Relaxed structures: Co

In pure Co, the spins of the Co atoms were started parallel, alternating in sign from one plane of Co to the next, or absent. The atoms, the lattice and the sizes of the moments relaxed in each state.

Co (Fm-3m), spins ferromagnetic, relaxed in PBEsol (Quantum ESPRESSO):
{"group": "Fm-3m", "cell": {"a": 3.471}, "sites": [["Co", "4a", 0, 0, 0]]}

Co (started in Fm-3m), spins alternating (001) planes, relaxed in PBEsol (Quantum ESPRESSO):
{"group": "I4/mmm", "cell": {"a": 2.407, "c": 3.403}, "sites": [["Co", "2a", 0, 0, 0]]}

Co (Fm-3m), spins alternating (111) planes, relaxed in PBEsol (Quantum ESPRESSO):
{"group": "Fm-3m", "cell": {"a": 3.404}, "sites": [["Co", "4a", 0, 0, 0]]}

Co (Fm-3m), no spin, relaxed in PBEsol (Quantum ESPRESSO):
{"group": "Fm-3m", "cell": {"a": 3.404}, "sites": [["Co", "4a", 0, 0, 0]]}
